Relaxed structures: NbSi3C4

One point defect at a time was put into NbSi3C4: C-on-Si antisite (site 1 of 6); Si vacancy (site 4 of 6); F interstitial. The perfect cell has 32 atoms. Its lattice was held, and the atoms relaxed.

NbSi3C4 (Pm), relaxed in r2SCAN:
{"group": "Pm", "cell": {"a": 5.522, "b": 3.123, "c": 10.484, "beta": 91.83}, "sites": [["C", "1a", 0.1641, 0, 0.7489], ["C", "1a", 0.4812, 0, 0.5224], ["C", "1a", 0.5271, 0, 0.9832], ["C", "1a", 0.8597, 0, 0.2348], ["C", "1b", 0.3139, 0.5, 0.2652], ["C", "1b", 0.6719, 0.5, 0.7482], ["C", "1b", 0.9803, 0.5, 0.4981], ["C", "1b", 0.9934, 0.5, 0.9887], ["Nb", "1a", 0.5245, 0, 0.3256], ["Nb", "1b", 0.3356, 0.5, 0.0714], ["Si", "1a", 0.1509, 0, 0.5649], ["Si", "1a", 0.5068, 0, 0.8052], ["Si", "1a", 0.8422, 0, 0.052], ["Si", "1b", 0.0011, 0.5, 0.8081], ["Si", "1b", 0.6544, 0.5, 0.5687], ["Si", "1b", 0.9929, 0.5, 0.3106]]}

NbSi3C4 (Pm), relaxed in PBEsol:
{"group": "Pm", "cell": {"a": 5.511, "b": 3.115, "c": 10.458, "beta": 91.76}, "sites": [["C", "1a", 0.1642, 0, 0.7485], ["C", "1a", 0.481, 0, 0.522], ["C", "1a", 0.5249, 0, 0.9838], ["C", "1a", 0.8595, 0, 0.2348], ["C", "1b", 0.315, 0.5, 0.2656], ["C", "1b", 0.6721, 0.5, 0.7482], ["C", "1b", 0.98, 0.5, 0.4978], ["C", "1b", 0.9942, 0.5, 0.9889], ["Nb", "1a", 0.526, 0, 0.3257], ["Nb", "1b", 0.3358, 0.5, 0.0719], ["Si", "1a", 0.1504, 0, 0.5644], ["Si", "1a", 0.5058, 0, 0.8047], ["Si", "1a", 0.8426, 0, 0.0525], ["Si", "1b", 0.0015, 0.5, 0.8081], ["Si", "1b", 0.655, 0.5, 0.5681], ["Si", "1b", 0.9921, 0.5, 0.311]]}

A neutral C-on-Si antisite (site 1 of 6) in NbSi3C4 (Pm), 32-atom cell, relaxed in r2SCAN:
32
Lattice="0 -6.2468 0 5.5213 -3.1234 0.0889 0.1662 3.1234 10.4822" pbc="T T T"
Si 0.872 -3.123 0.522
Si 0.862 -6.247 0.593
Nb 3.668 -7.816 0.794
Nb 3.668 -4.678 0.794
C 0.807 -3.123 2.45
C 0.809 0 2.562
C 3.828 -4.687 2.822
C 3.828 -1.559 2.822
Si 0.073 -4.655 3.3
Si 0.073 -1.592 3.3
Nb 2.67 -3.123 3.441
Nb 2.718 -6.247 3.521
C 0.116 -4.57 5.297
C 0.116 -1.677 5.297
C 2.965 -3.123 5.513
C 3.159 -6.247 5.571
Si 2.039 -4.663 5.994
Si 4.759 -3.123 6.022
Si 2.039 -1.584 5.994
C 4.763 -6.247 6.051
C 4.746 -6.247 7.737
C 1.943 -4.682 7.866
C 4.73 -3.123 7.937
C 1.943 -1.565 7.866
Si 2.868 0 8.428
Si 5.648 -4.697 8.508
Si 2.852 -3.123 8.5
Si 5.648 -1.549 8.508
C 0.187 -1.58 10.339
C 2.782 0 10.304
C 0.187 1.58 10.339
C 2.754 -3.123 10.369

A neutral C-on-Si antisite (site 1 of 6) in NbSi3C4 (Pm), 32-atom cell, relaxed in PBEsol:
32
Lattice="0 -6.2309 0 5.5105 -3.1154 0.0854 0.1596 3.1154 10.4566" pbc="T T T"
Si 0.866 -3.115 0.522
Si 0.853 -6.231 0.608
Nb 3.657 -7.794 0.792
Nb 3.657 -4.667 0.792
C 0.801 -3.115 2.441
C 0.804 0 2.572
C 3.812 -4.674 2.813
C 3.812 -1.557 2.813
Si 0.071 -4.639 3.306
Si 0.071 -1.592 3.306
Nb 2.652 -3.115 3.428
Nb 2.707 -6.231 3.515
C 0.099 -4.53 5.294
C 0.099 -1.701 5.294
C 2.958 -3.115 5.488
C 3.173 -6.231 5.553
C 4.765 -6.231 6.026
Si 2.029 -4.654 5.966
Si 4.749 -3.115 6
Si 2.029 -1.577 5.966
C 4.741 -6.231 7.693
C 1.938 -4.672 7.842
C 1.938 -1.559 7.842
C 4.717 -3.115 7.915
Si 2.872 0 8.394
Si 5.633 -4.689 8.482
Si 2.847 -3.115 8.473
Si 5.633 -1.542 8.482
C 2.747 -3.115 10.348
C 0.175 -1.578 10.314
C 2.781 0 10.278
C 0.175 1.578 10.314

A neutral Si vacancy (site 4 of 6) in NbSi3C4 (Pm), 32-atom cell, relaxed in r2SCAN:
31
Lattice="0 -6.2468 0 5.5213 -3.1234 0.0889 0.1662 3.1234 10.4822" pbc="T T T"
Si 0.856 -3.123 0.561
Nb 3.696 -7.821 0.656
Nb 3.696 -4.672 0.656
C 0.883 -3.123 2.526
C 3.916 -4.633 2.792
C 3.916 -1.613 2.792
C 0.965 0 2.902
Nb 2.827 -6.247 3.371
Si 0.143 -4.689 3.351
Nb 2.776 -3.123 3.386
Si 0.143 -1.558 3.351
C 0.112 -4.653 5.279
C 0.112 -1.594 5.279
C 2.881 -3.123 5.45
C 2.876 0 5.475
Si 4.71 -6.247 6.044
Si 1.921 -4.688 5.993
Si 4.733 -3.123 5.996
Si 1.921 -1.559 5.993
C 4.701 -6.247 7.944
C 1.914 -4.677 7.867
C 4.706 -3.123 7.872
C 1.914 -1.57 7.867
Si 2.847 -3.123 8.494
Si 2.837 0 8.462
Si 5.621 -4.675 8.569
Si 5.621 -1.572 8.569
C 2.971 -3.123 10.336
C 2.768 0 10.325
C 5.652 -4.565 10.407
C 5.652 -1.682 10.407

A neutral Si vacancy (site 4 of 6) in NbSi3C4 (Pm), 32-atom cell, relaxed in PBEsol:
31
Lattice="0 -6.2309 0 5.5105 -3.1154 0.0854 0.1596 3.1154 10.4566" pbc="T T T"
Si 0.847 -3.115 0.575
Nb 3.672 -7.805 0.669
Nb 3.672 -4.657 0.669
C 0.884 -3.115 2.516
C 3.914 -4.619 2.784
C 3.914 -1.612 2.784
C 0.975 0 2.869
Si 0.157 -4.676 3.342
Si 0.157 -1.554 3.342
Nb 2.834 -6.231 3.357
Nb 2.77 -3.115 3.379
C 0.116 -4.643 5.259
C 0.116 -1.588 5.259
C 2.876 -3.115 5.437
C 2.871 0 5.455
Si 4.701 -6.231 6.018
Si 1.914 -4.677 5.969
Si 4.724 -3.115 5.971
Si 1.914 -1.554 5.969
C 1.903 -4.665 7.848
C 1.903 -1.566 7.848
C 4.682 -6.231 7.919
C 4.686 -3.115 7.854
Si 2.825 0 8.435
Si 5.601 -4.665 8.542
Si 2.834 -3.115 8.468
Si 5.601 -1.566 8.542
C 2.934 -3.115 10.322
C 2.751 0 10.304
C 5.626 -4.564 10.389
C 5.626 -1.667 10.389

A neutral F interstitial in NbSi3C4 (Pm), 32-atom cell, relaxed in r2SCAN:
33
Lattice="0 -6.2468 0 5.5213 -3.1234 0.0889 0.1662 3.1234 10.4822" pbc="T T T"
Si 0.777 -3.03 0.543
Si 0.747 -6.168 0.639
Nb 3.644 -4.603 0.734
Nb 3.604 -7.764 0.891
C 0.272 -2.942 2.392
C 4.434 -5.419 2.523
F 2.289 -4.189 2.642
C 0.65 0.094 2.561
C 3.647 -1.608 2.928
Si 5.516 -7.652 3.414
Nb 2.681 -6.132 3.434
Nb 4.065 -3.501 3.476
Si 0.854 -1.574 3.5
C 0.147 -4.594 5.274
C 0.109 -1.483 5.308
C 2.903 -6.187 5.528
C 2.939 -3.096 5.455
Si 4.709 -6.168 6.031
Si 1.992 -4.597 6.009
Si 1.997 -1.528 5.971
Si 4.716 -3.041 6.105
C 1.902 -4.619 7.897
C 1.902 -1.515 7.894
C 4.683 -6.174 7.951
C 4.692 -3.047 7.997
Si 2.805 0.061 8.515
Si 5.605 -4.626 8.588
Si 2.802 -3.064 8.556
Si 5.614 -1.474 8.565
C 5.665 -1.471 10.415
C 2.694 0.102 10.411
C 5.634 -4.599 10.479
C 2.664 -3.082 10.458

A neutral F interstitial in NbSi3C4 (Pm), 32-atom cell, relaxed in PBEsol:
33
Lattice="0 -6.2309 0 5.5105 -3.1154 0.0854 0.1596 3.1154 10.4566" pbc="T T T"
Si 0.772 -3.024 0.538
Si 0.733 -6.157 0.644
Nb 3.613 -4.591 0.725
Nb 3.592 -7.726 0.913
C 0.264 -2.952 2.388
C 4.425 -5.425 2.497
F 2.291 -4.166 2.593
C 0.648 0.077 2.566
C 3.58 -1.613 2.976
Si 5.493 -7.646 3.431
Nb 2.677 -6.087 3.426
Nb 4.073 -3.508 3.455
Si 0.888 -1.589 3.49
C 0.152 -4.579 5.273
C 0.109 -1.477 5.272
C 2.933 -3.084 5.413
C 2.899 -6.168 5.509
Si 4.702 -6.147 6.011
Si 1.987 -4.581 5.99
Si 1.993 -1.523 5.956
Si 4.709 -3.028 6.076
C 4.67 -6.156 7.926
C 1.895 -4.606 7.877
C 1.893 -1.51 7.872
C 4.677 -3.041 7.969
Si 2.798 -3.056 8.531
Si 5.596 -1.47 8.54
Si 2.803 0.064 8.49
Si 5.587 -4.614 8.567
C 2.658 -3.076 10.431
C 5.636 -1.468 10.392
C 2.696 0.128 10.388
C 5.608 -4.59 10.457
